Computed properties of ScIrPd (Imma)

ScIrPd was modelled from ScRuPd (Imma; itself made from ScIr2 by substitution) by replacing Ru by Ir.

VASP relaxed the cell in PBE, with PBE PAW potentials (Sc_sv, Pd, Ir), a 450 eV cutoff, Gaussian smearing of 0.1 eV. That geometry also served for rSCAN (VASP). A copy was also relaxed with the machine-learned potential MACE-MPA-0.

Computing times, on virtual CPUs of a shared server
Method | k-points | One run
PBE (VASP) | 10×10×10 | 2.3 min on 2 CPUs
rSCAN (VASP) | 10×10×10 | 3.3 min on 4 CPUs
MACE-MPA-0 | n/a | under 1 s on 1 CPU
One run is the wall time to compute the 6-atom cell from scratch, at fixed geometry with those k-points, plus any analysis of its bands, orbitals and charges, which differs between methods.

A machine-learned potential finds that this structure, once disturbed, distorts and gains at least 35 meV per atom. The density of states is a broadened average over interpolated bands, and can be 20% or more from the value at the Fermi level itself.

The crystal is orthorhombic (Imma). Its primitive cell in JSON:
{"lattice_angstrom": [[-2.6377, 2.5874, 3.7622], [2.6377, -2.5874, 3.7622], [2.6377, 2.5874, -3.7622]], "species": ["Sc", "Sc", "Ir", "Ir", "Pd", "Pd"], "fractional": [[0.6284, 0.8784, 0.75], [0.3716, 0.1216, 0.25], [0.0, 0.5, 0.0], [0.0, 0.0, 0.5], [0.0, 0.5, 0.5], [0.5, 0.5, 0.0]]}

Formation energy (eV/atom): PBE gives −0.650, MACE-MPA-0 gives −0.656
Volume per atom (Å³): PBE gives 17.12, MACE-MPA-0 gives 17.24
Bulk modulus (GPa): MACE-MPA-0 gives 156
Density of states at E_F (states/eV per atom): PBE gives 0.94, rSCAN gives 0.86

It has no band gap in PBE, and the states at the Fermi level are mainly Ir d and Sc d.

At 0 K, MACE-MPA-0 finds it unstable, with imaginary vibration at the zone centre (down to 45i cm⁻¹).